Relaxed structures: AcFeO6I

In AcFeO6I, every I atom was replaced by Cl or Br. Each began in the structure of AcFeO6I, and the atoms and the lattice relaxed within its symmetry.

AcFeO6I (P312), spin-polarized, relaxed in PBEsol (VASP) (doubtful):
{"group": "P312", "cell": {"a": 5.179, "c": 5.326}, "sites": [["Ac", "1d", "1/3", "2/3", 0.5], ["Fe", "1a", 0, 0, 0], ["I", "1e", "2/3", "1/3", 0], ["O", "6l", 0.3189, 0.0324, 0.7979]]}

AcFeO6Cl (P312), spin-polarized, unstable to distortion according to a learned potential, relaxed in PBEsol (VASP):
{"group": "P312", "cell": {"a": 4.997, "c": 5.295}, "sites": [["Ac", "1d", "1/3", "2/3", 0.5], ["Cl", "1e", "2/3", "1/3", 0], ["Fe", "1a", 0, 0, 0], ["O", "6l", 0.3254, 0.049, 0.798]]}

AcFeO6Br (P312), spin-polarized, unstable to distortion according to a learned potential, relaxed in PBEsol (VASP) (doubtful):
{"group": "P312", "cell": {"a": 5.103, "c": 5.307}, "sites": [["Ac", "1d", "1/3", "2/3", 0.5], ["Br", "1e", "2/3", "1/3", 0], ["Fe", "1a", 0, 0, 0], ["O", "6l", 0.3169, 0.0389, 0.7963]]}

AcFeO6Br (P312), held on the lattice of AcFeO6I, spin-polarized, relaxed in r2SCAN (VASP):
{"group": "P312", "cell": {"a": 5.299, "c": 5.345}, "sites": [["Ac", "1d", "1/3", "2/3", 0.5], ["Br", "1e", "2/3", "1/3", 0], ["Fe", "1a", 0, 0, 0], ["O", "6l", 0.3185, 0.0436, 0.7973]]}

AcFeO6Br (P312), held on the lattice of AcFeO6I, spin-polarized, relaxed in PBEsol (VASP) (doubtful):
{"group": "P312", "cell": {"a": 5.179, "c": 5.327}, "sites": [["Ac", "1d", "1/3", "2/3", 0.5], ["Br", "1e", "2/3", "1/3", 0], ["Fe", "1a", 0, 0, 0], ["O", "6l", 0.3156, 0.038, 0.798]]}
